Relaxed structures: YTiF6

In YTiF6, every F atom was replaced by H, Cl or Br. Each began in the structure of YTiF6, and the atoms and the lattice relaxed within its symmetry.

YTiF6 (Fm-3m), spin-polarized, relaxed in PBEsol (VASP):
{"group": "Fm-3m", "cell": {"a": 8.246}, "sites": [["F", "24e", 0, 0, 0.2623], ["Ti", "4b", 0, 0, 0.5], ["Y", "4a", 0, 0, 0]]}

YTiH6 (Fm-3m), spin-polarized, unstable to distortion according to a learned potential, relaxed in PBEsol (VASP):
{"group": "Fm-3m", "cell": {"a": 7.767}, "sites": [["H", "24e", 0, 0, 0.268], ["Ti", "4b", 0, 0, 0.5], ["Y", "4a", 0, 0, 0]]}

YTiH6 (Fm-3m), spin-polarized, unstable to distortion according to a learned potential, relaxed in LDA (SIESTA):
{"group": "Fm-3m", "cell": {"a": 7.709}, "sites": [["H", "24e", 0, 0, 0.2683], ["Ti", "4b", 0, 0, 0.5], ["Y", "4a", 0, 0, 0]]}

YTiCl6 (Fm-3m), spin-polarized, unstable to distortion according to a learned potential, relaxed in PBEsol (VASP):
{"group": "Fm-3m", "cell": {"a": 9.965}, "sites": [["Cl", "24e", 0, 0, 0.2608], ["Ti", "4b", 0, 0, 0.5], ["Y", "4a", 0, 0, 0]]}

YTiCl6 (Fm-3m), spin-polarized, unstable to distortion according to a learned potential, relaxed in LDA (SIESTA):
{"group": "Fm-3m", "cell": {"a": 9.833}, "sites": [["Cl", "24e", 0, 0, 0.2607], ["Ti", "4b", 0, 0, 0.5], ["Y", "4a", 0, 0, 0]]}

YTiBr6 (Fm-3m), spin-polarized, unstable to distortion according to a learned potential, relaxed in PBEsol (VASP):
{"group": "Fm-3m", "cell": {"a": 10.565}, "sites": [["Br", "24e", 0, 0, 0.2598], ["Ti", "4b", 0, 0, 0.5], ["Y", "4a", 0, 0, 0]]}

YTiBr6 (Fm-3m), spin-polarized, unstable to distortion according to a learned potential, relaxed in LDA (SIESTA):
{"group": "Fm-3m", "cell": {"a": 10.421}, "sites": [["Br", "24e", 0, 0, 0.2594], ["Ti", "4b", 0, 0, 0.5], ["Y", "4a", 0, 0, 0]]}
